Relaxed structures: In4Bi

The crystal structure of In4Bi was changed from C2/m to P-3m1 or Cmce. The composition was held, and the atoms and the lattice relaxed within each structure's symmetry.

In4Bi (C2/m), relaxed in PBEsol (VASP):
{"group": "C2/m", "cell": {"a": 10.506, "b": 4.611, "c": 7.438, "beta": 131.58}, "sites": [["Bi", "2a", 0, 0, 0], ["In", "4i", 0.1025, 0.5, 0.7956], ["In", "4i", 0.1973, 0, 0.5937]]}

In4Bi (P-3m1), relaxed in PBEsol (VASP):
{"group": "P-3m1", "cell": {"a": 3.421, "c": 13.294}, "sites": [["Bi", "1a", 0, 0, 0], ["In", "2d", "1/3", "2/3", 0.2072], ["In", "2d", "1/3", "2/3", 0.5979]]}

In4Bi (Cmce), relaxed in r2SCAN (VASP):
{"group": "Cmce", "cell": {"a": 11.873, "b": 7.24, "c": 6.97}, "sites": [["Bi", "4a", 0, 0, 0], ["In", "16g", 0.1426, 0.157, 0.3614]]}
